Trigonal Na2ZnGeO4 from first principles

Na2ZnGeO4 was built from Na2NiGeO4 (P-3m1; itself made from AgCoO2 by substitution) by replacing Ni by Zn.

PBEsol: plane-wave DFT (VASP), gave the structure
PET-OMat-S: machine-learned potential, relaxed for itself

Computing times, on virtual CPUs of a shared server
Method | k-points | One run
PBEsol (VASP) | 14×14×3 | 3 min on 2 CPUs
PET-OMat-S | n/a | under 1 s on 1 CPU
One run is the wall time to compute the 8-atom cell from scratch, at fixed geometry with those k-points, plus any analysis of its bands, orbitals and charges, which differs between methods.

A machine-learned potential finds that this structure, once disturbed, distorts and gains at least 353 meV per atom. The density of states is a broadened average over interpolated bands, and can be 20% or more from the value at the Fermi level itself.

The crystal is trigonal (P-3m1). Its primitive cell in extended XYZ format, in Å:
8
Lattice="3.1141 0 0 -1.5571 2.6969 0 0 0 12.6862" pbc="T T T"
O 1.557 0.899 7.378
O 0 1.798 5.308
O 1.557 0.899 11.693
O 0 1.798 0.993
Na 1.557 0.899 9.433
Na 0 1.798 3.254
Zn 0 0 6.343
Ge 0 0 0

Method | Formation energy (eV/atom) | Volume per atom (Å³) | Density of states at E_F (states/eV per atom)
PBEsol | −1.041 | 13.32 | 0.64
PET-OMat-S | n/a | 13.92 | n/a

It has no band gap in PBEsol, and the states at the Fermi level are mainly O p.

At 0 K, PET-OMat-S finds it unstable, with imaginary vibration at the zone centre (down to 135i cm⁻¹).